Trigonal Cd4Be3SeTe6 from first principles

This crystal was modelled from Cd4Zn3SeTe6 (R3m; itself made from CdTe by substitution) by replacing Zn by Be.

Structure relaxed by PBE in the program Quantum ESPRESSO. Relaxed separately: the machine-learned potential PET-MAD-S 1.6.

Computing times, on virtual CPUs of a shared server
Method | k-points | One run
PBE (Quantum ESPRESSO) | 6×6×6 | 5.7 min on 8 CPUs
PET-MAD-S 1.6 | n/a | under 1 s on 1 CPU
One run is the wall time to compute the 14-atom cell from scratch, at fixed geometry with those k-points, plus any analysis of its bands, orbitals and charges, which differs between methods.

Spin-orbit coupling is left out of the properties listed below, though the crystal holds Te.

data_Cd4Be3SeTe6
_symmetry_space_group_name_H-M 'R3m'
_symmetry_Int_Tables_number 160
_cell_length_a 4.332
_cell_length_b 4.332
_cell_length_c 75.925
_cell_angle_alpha 90
_cell_angle_beta 90
_cell_angle_gamma 120
loop_
_atom_site_label
_atom_site_fract_x
_atom_site_fract_y
_atom_site_fract_z
Be1 0 0 0.0023
Be2 0 0 0.574
Be3 0 0 0.7108
Se1 0 0 0.1039
Cd1 0 0 0.2873
Cd2 0 0 0.8589
Cd3 0 0 0.1388
Cd4 0 0 0.4245
Te1 0 0 0.9703
Te2 0 0 0.25
Te3 0 0 0.5419
Te4 0 0 0.8218
Te5 0 0 0.3869
Te6 0 0 0.6786

Be has 4 Te at 2.43 to 2.60 Å.

Method | Band gap (eV) | Formation energy (eV/atom) | Volume per atom (Å³) | Bulk modulus (GPa)
PBE | 0.72 | −0.351 | 29.38 | n/a
PET-MAD-S 1.6 | n/a | −0.491 | 28.72 | 45

In PBE the gap is direct; the valence edge is mainly Te p.

At 0 K, PET-MAD-S 1.6 finds no imaginary vibration in a supercell of 56 atoms.